Hexagonal ScRe6Sn6 from first principles

This crystal was built from ScMn6Sn6 (P6/mmm) by replacing Mn by Re.

VASP relaxed the cell in PBE, with PBE PAW potentials (Sc_sv, Sn_d, Re), a 500 eV cutoff, Gaussian smearing of 0.1 eV. A copy was also relaxed with the machine-learned potential SevenNet-0.

Computing times, on virtual CPUs of a shared server
Method | k-points | One run
PBE (VASP) | 7×7×4 | 1.8 min on 6 CPUs
r2SCAN (VASP) | 7×7×4 | 5.3 min on 2 CPUs
SevenNet-0 | n/a | under 1 s on 1 CPU
One run is the wall time to compute the 13-atom cell from scratch, at fixed geometry with those k-points, plus any analysis of its bands, orbitals and charges, which differs between methods.

A machine-learned potential finds that this structure, once disturbed, distorts and gains at least 7 meV per atom. The density of states is a broadened average over interpolated bands, and can be 20% or more from the value at the Fermi level itself.

The crystal is hexagonal (P6/mmm). Its primitive cell in POSCAR format:
ScRe6Sn6
1.0
5.5173 0 0
-2.7587 4.7781 0
0 0 9.3406
Sc Re Sn
1 6 6
Direct
0 0 0
0.5 0 0.7534
0.5 0.5 0.7534
0 0.5 0.7534
0.5 0 0.2466
0.5 0.5 0.2466
0 0.5 0.2466
0 0 0.6587
0 0 0.3413
0.3333 0.6667 0.5
0.6667 0.3333 0.5
0.3333 0.6667 0
0.6667 0.3333 0

Property | Method and value
Formation energy (eV/atom) | PBE gives 0.288, SevenNet-0 gives 0.196
Volume per atom (Å³) | PBE gives 18.94, SevenNet-0 gives 19.22
Density of states within 0.4 eV of E_F (states/eV per atom) | PBE gives 0.88

It has no band gap in PBE, and the states at the Fermi level are mainly Re d.

At 0 K, SevenNet-0 finds it unstable, with imaginary vibration at the zone centre (down to 78i cm⁻¹). In PBE it is unstable against its elements.